Crystal record: CaH4CdO4 (P2/m)

The starting structure is that of CaH2O2 (P-3m1), with half of the Ca replaced by Cd in one ordered arrangement.

How was it computed?
VASP relaxed the cell in PBE+D3(BJ), with PBE PAW potentials (H, O, Ca_sv, Cd), a 520 eV cutoff, Gaussian smearing of 0.02 eV. That geometry also served for the hybrid HSE06@PBE (GPAW). A copy was also relaxed with the machine-learned potential SevenNet-0+D3(BJ).

Computing times, on virtual CPUs of a shared server
Method | k-points | One run
PBE+D3(BJ) (VASP) | 6×7×4 | not given
r2SCAN+D4 (VASP) | 6×7×4 | not given
HSE06@PBE (GPAW) | 3×4×2 | 85 s on 2 CPUs
SevenNet-0+D3(BJ) | n/a | under 1 s on 1 CPU
One run is the wall time to compute the 10-atom cell from scratch, at fixed geometry with those k-points, plus any analysis of its bands, orbitals and charges, which differs between methods.

Where are the atoms?
{"space_group": "P2/m (No. 10)", "abc_angstrom": [4.699, 3.574, 6.144], "angles": [90, 90.69, 90], "sites": [["H", "2n", 0.4514, 0.5, 0.153], ["H", "2m", 0.5526, 0, 0.3138], ["O", "2n", 0.2451, 0.5, 0.1676], ["O", "2m", 0.2412, 0, 0.6691], ["Ca", "1f", 0, 0.5, 0.5], ["Cd", "1a", 0, 0, 0]]}

What does the calculation predict?
Property | Method and value
Band gap (eV) | PBE+D3(BJ) gives 2.67, HSE06@PBE gives 4.26
Formation energy (eV/atom) | PBE+D3(BJ) gives −1.519, SevenNet-0+D3(BJ) gives −1.562
Volume per atom (Å³) | PBE+D3(BJ) gives 10.32, SevenNet-0+D3(BJ) gives 10.32
Mean static permittivity | PBE+D3(BJ) gives 8.9
Bulk modulus (GPa) | PBE+D3(BJ) gives 44
Harmonic-mean electron mass (m_e) | PBE+D3(BJ) gives 0.405

In PBE+D3(BJ) the gap is indirect; the valence edge is mainly O p; the conduction edge is mainly Cd s and O s.

What is known of its stability?
At 0 K, PBE+D3(BJ) finds no imaginary vibration at the zone centre, though SevenNet-0+D3(BJ) finds almost no stiffness against one strain.